Orthorhombic Hf2VCN2 from first principles

The starting structure is that of HfN (Fm-3m), with 1/3 of the N replaced by C and 1/3 of the Hf replaced by V in one ordered arrangement.

Method
VASP relaxed the cell in PBE, with PBE PAW potentials (C, N, V_sv, Hf_pv), a 520 eV cutoff, Gaussian smearing of 0.1 eV. A copy was also relaxed with the machine-learned potential PET-MAD-S 1.6.

Computing times, on virtual CPUs of a shared server
Method | k-points | One run
PBE (VASP) | 11×11×11 | 3.8 min on 2 CPUs
PET-MAD-S 1.6 | n/a | under 1 s on 1 CPU
One run is the wall time to compute the 6-atom cell from scratch, at fixed geometry with those k-points, plus any analysis of its bands, orbitals and charges, which differs between methods.

A machine-learned potential finds that this structure, once disturbed, distorts and gains at least 6 meV per atom. The density of states is a broadened average over interpolated bands, and can be 20% or more from the value at the Fermi level itself. The properties listed below are for a state without spin. A further run found that under PBE a magnetic state lies lower, so the missing moment comes from the set-up and isn't that functional's prediction. The formation energy's elemental references include diamond-cubic C.

Structure
data_Hf2VCN2
_symmetry_space_group_name_H-M 'Immm'
_symmetry_Int_Tables_number 71
_cell_length_a 3.192
_cell_length_b 4.39
_cell_length_c 9.498
_cell_angle_alpha 90
_cell_angle_beta 90
_cell_angle_gamma 90
loop_
_atom_site_label
_atom_site_fract_x
_atom_site_fract_y
_atom_site_fract_z
C1 0 0.5 0
N1 0.5 0 0.1664
V1 0 0 0
Hf1 0 0 0.3363

Properties
Property | PBE | PET-MAD-S 1.6
Formation energy (eV/atom) | −1.259 | −1.440
Volume per atom (Å³) | 11.09 | 11.00
Bulk modulus (GPa) | n/a | 243
Density of states at E_F (states/eV per atom) | 0.46 | n/a

It has no band gap in PBE, and the states at the Fermi level are mainly V d.

Stability
At 0 K, PET-MAD-S 1.6 finds it unstable, with imaginary vibration in a supercell of 48 atoms (down to 196i cm⁻¹).